Crystal record: CsHgN3O6 (R3)

This crystal was built from KCdN3O6 (R3) by replacing Cd by Hg, then replacing K by Cs.

How was it computed?
VASP relaxed the cell in HSE06, with PBE PAW potentials (N, O, Cs_sv, Hg), a 520 eV cutoff, Gaussian smearing of 0.02 eV, 25% exact exchange screened at 0.2 1/Å, and energies, forces and stresses corrected to twice the k-points along each axis by r2SCAN's change. A copy was also relaxed with r2SCAN (VASP).

Computing times, on virtual CPUs of a shared Intel Xeon server
Method | k-points | One run
HSE06 (VASP) | 3×3×3 | not given
r2SCAN (VASP) | 5×5×5 | not given
rSCAN (GPAW) | 5×5×5 | 7.7 min on 2 CPUs
SCAN0 (VASP) | 3×3×3 | not given
HSE06+BSE (VASP) | 6×6×6 | not given
One run is the wall time to compute the 11-atom cell from scratch, at fixed geometry with those k-points, plus any analysis of its bands, orbitals and charges, which differs between methods. Semilocal runs correct the energies, forces and stresses of HSE06 (VASP) for a coarse k-mesh, and a single run's time leaves them out. The time of a method with +BSE in its name includes its semilocal bands and screening, but not the run whose gap it borrows.

Spin-orbit coupling is left out of the properties listed below, though the crystal holds Hg. The HSE06 k-mesh is coarse, which can put its gap about 0.05 eV off.

Where are the atoms?
data_CsHgN3O6
_symmetry_space_group_name_H-M 'R3'
_symmetry_Int_Tables_number 146
_cell_length_a 7.923
_cell_length_b 7.923
_cell_length_c 9.648
_cell_angle_alpha 90
_cell_angle_beta 90
_cell_angle_gamma 120
loop_
_atom_site_label
_atom_site_fract_x
_atom_site_fract_y
_atom_site_fract_z
N1 0.1801 0.3883 0.3124
O1 0.0172 0.241 0.2928
O2 0.6105 0.0506 0.0773
Cs1 0 0 0.0057
Hg1 0 0 0.4697

What is known of its stability?
At 0 K, the machine-learned potential MACE-MPA-0 finds it unstable against strain.

What does the calculation predict?
Property | Method and value
Band gap (eV) | HSE06 gives 2.52, r2SCAN gives 1.58
Formation energy (eV/atom) | HSE06 gives −0.476, r2SCAN gives −0.553
Volume per atom (Å³) | HSE06 gives 15.89, r2SCAN gives 15.51
Harmonic-mean electron mass (m_e) | HSE06 gives 0.432, r2SCAN gives 0.451

In HSE06 the gap is indirect; the valence edge is mainly O p and N p. In VASP, PBEsol gives a band gap of 1.12 eV (while in Quantum ESPRESSO it gives 1.01 eV) and a harmonic-mean electron mass of 0.396 m_e (while in Quantum ESPRESSO it gives 0.366 m_e). SCAN0 typically makes a semiconductor's gap 0.7 eV too wide. The hybrid SCAN0 in the program VASP disagrees on the band gap, giving 3.55 eV. BEEF-vdW in the program VASP disagrees on the volume per atom, giving 17.39 Å³. Excitons were added by the Bethe-Salpeter equation (HSE06+BSE, in VASP), on r2SCAN bands moved rigidly to the gap of HSE06. In tests, such excitons' binding energies lay 10 to 90% above those of published calculations. The ions are held still. In a polar crystal their screening weakens the real binding, at times severalfold if it is well under 1 eV. HSE06's gap is often 1 to 3 eV too narrow in a wide-gap crystal, and about 1 eV in a thin film, which puts the excitons too low by as much, and an index up to 15% too high. In HSE06+BSE, the lowest direct exciton's binding energy is 1.79 eV and the lowest bright exciton's energy is 2.94 eV. The binding energy counts from the smallest direct gap, and that exciton is dark or weak.